Be2Cd2SeS3 (Pm)

Be2Cd2SeS3 was modelled from MgCdSe2 (Pc) by replacing 75% of the Se by S in an ordered pattern, then replacing Mg by Be.

Structure relaxed by r2SCAN in our DFT code. Also run on that structure: the hybrid HSE06 (VASP). Relaxed separately: PBEsol (our DFT code).

Computing times, on virtual CPUs of a shared AMD EPYC server
Method | k-points | One run
r2SCAN (our DFT code) | 7×3×4 | 88 s on 1 CPU
PBEsol (our DFT code) | 7×3×4 | 40 s on 1 CPU
OFR2 (VASP) | 7×3×4 | not given
GLLB-SC (GPAW) | 7×3×4 | not given
HSE06 (VASP) | 4×2×2 | not given
One run is the wall time to compute the 8-atom cell from scratch, at fixed geometry with those k-points, plus any analysis of its bands, orbitals and charges, which differs between methods.

An atom moved by 2.5 Å as the cell relaxed, so its bonds may not be those that it was built with. The cell's proportions changed by 30% as it relaxed. The formation energy's elemental references include the S8 molecule.

Property | Method and value
Band gap (eV) | r2SCAN gives 2.46, HSE06 gives 3.04, PBEsol gives 1.95
Formation energy (eV/atom) | r2SCAN gives −0.920, PBEsol gives −0.768
Volume per atom (Å³) | r2SCAN gives 19.97, PBEsol gives 19.49
Mean static permittivity | r2SCAN gives 8.9, PBEsol gives 9.3
Bulk modulus (GPa) | PBEsol gives 70

In r2SCAN the gap is direct; the valence edge is mainly S p and Se p; the conduction edge is mainly Cd s and S s.

At 0 K, r2SCAN finds no imaginary vibration at the zone centre.

The crystal is monoclinic (Pm). Its primitive cell in JSON:
{"lattice_angstrom": [[3.7728, -0.0023, -0.2766], [0.0029, 7.7701, -0.0247], [-3.3753, -0.0267, 5.698]], "species": ["Be", "Be", "S", "S", "S", "Se", "Cd", "Cd"], "fractional": [[0.8802, 0.1163, 0.0162], [0.9039, 0.8898, 0.54], [0.1679, 0.0946, 0.8039], [0.0722, 0.3483, 0.2082], [0.0733, 0.6494, 0.7093], [0.1691, 0.9095, 0.3051], [0.8791, 0.35, 0.5151], [0.8783, 0.6421, 0.0143]]}